Relaxed structures: PdAu4Cu3Sn4

One point defect at a time was put into PdAu4Cu3Sn4: Pd-on-Cu antisite (site 1 of 3); Sn-on-Cu antisite (site 1 of 3). The perfect cell has 36 atoms. Its lattice was held, and the atoms relaxed.

A neutral Pd-on-Cu antisite (site 1 of 3) in PdAu4Cu3Sn4 (C2/m), 36-atom cell, relaxed in r2SCAN:
{"group": "C2/m", "cell": {"a": 12.714, "b": 13.018, "c": 8.454, "beta": 109.57}, "sites": [["Au", "8j", 0.0023, 0.3567, 0.7519], ["Au", "8j", 0.1682, 0.1314, 0.5733], ["Au", "8j", 0.1684, 0.1349, 0.0952], ["Cu", "2a", 0, 0, 0], ["Cu", "2c", 0, 0, 0.5], ["Cu", "4i", 0.1592, 0.5, 0.3337], ["Cu", "4i", 0.1629, 0.5, 0.8241], ["Cu", "4i", 0.1716, 0, 0.3328], ["Pd", "2b", 0, 0.5, 0], ["Pd", "2d", 0, 0.5, 0.5], ["Pd", "4i", 0.1803, 0, 0.8432], ["Sn", "8j", 0.0055, 0.1471, 0.7524], ["Sn", "8j", 0.1641, 0.3424, 0.5799], ["Sn", "8j", 0.165, 0.3446, 0.0842]]}

A neutral Pd-on-Cu antisite (site 1 of 3) in PdAu4Cu3Sn4 (C2/m), 36-atom cell, relaxed in LDA:
{"group": "C2/m", "cell": {"a": 12.481, "b": 12.853, "c": 8.299, "beta": 109.55}, "sites": [["Au", "8j", 0.0023, 0.3576, 0.7519], ["Au", "8j", 0.1682, 0.1337, 0.0951], ["Au", "8j", 0.1684, 0.1299, 0.5734], ["Cu", "2a", 0, 0, 0], ["Cu", "2c", 0, 0, 0.5], ["Cu", "4i", 0.1587, 0.5, 0.3334], ["Cu", "4i", 0.1625, 0.5, 0.8241], ["Cu", "4i", 0.1743, 0, 0.334], ["Pd", "2b", 0, 0.5, 0], ["Pd", "2d", 0, 0.5, 0.5], ["Pd", "4i", 0.1807, 0, 0.8436], ["Sn", "8j", 0.0053, 0.1477, 0.7521], ["Sn", "8j", 0.1637, 0.3408, 0.5799], ["Sn", "8j", 0.1652, 0.3434, 0.0843]]}

A neutral Sn-on-Cu antisite (site 1 of 3) in PdAu4Cu3Sn4 (C2/m), 36-atom cell, relaxed in r2SCAN:
{"group": "C2/m", "cell": {"a": 12.714, "b": 13.018, "c": 8.454, "beta": 109.57}, "sites": [["Au", "8j", 0.0006, 0.3555, 0.2476], ["Au", "8j", 0.1643, 0.1368, 0.5704], ["Au", "8j", 0.1693, 0.1268, 0.0946], ["Cu", "2a", 0, 0, 0], ["Cu", "2c", 0, 0, 0.5], ["Cu", "4i", 0.1589, 0.5, 0.8265], ["Cu", "4i", 0.1671, 0.5, 0.3446], ["Cu", "4i", 0.1709, 0, 0.342], ["Pd", "2d", 0, 0.5, 0.5], ["Pd", "4i", 0.1722, 0, 0.8286], ["Sn", "2b", 0, 0.5, 0], ["Sn", "8j", 0.0027, 0.1475, 0.7539], ["Sn", "8j", 0.1635, 0.3461, 0.581], ["Sn", "8j", 0.1811, 0.335, 0.0956]]}

A neutral Sn-on-Cu antisite (site 1 of 3) in PdAu4Cu3Sn4 (C2/m), 36-atom cell, relaxed in LDA:
{"group": "C2/m", "cell": {"a": 12.481, "b": 12.853, "c": 8.299, "beta": 109.55}, "sites": [["Au", "8j", 0.0016, 0.3549, 0.248], ["Au", "8j", 0.1637, 0.1366, 0.57], ["Au", "8j", 0.1706, 0.1229, 0.0945], ["Cu", "2a", 0, 0, 0], ["Cu", "2c", 0, 0, 0.5], ["Cu", "4i", 0.1554, 0.5, 0.8255], ["Cu", "4i", 0.1665, 0.5, 0.3494], ["Cu", "4i", 0.1681, 0, 0.3427], ["Pd", "2d", 0, 0.5, 0.5], ["Pd", "4i", 0.1842, 0, 0.8315], ["Sn", "2b", 0, 0.5, 0], ["Sn", "8j", 0.0058, 0.1462, 0.7558], ["Sn", "8j", 0.164, 0.3455, 0.5821], ["Sn", "8j", 0.1782, 0.3306, 0.0953]]}
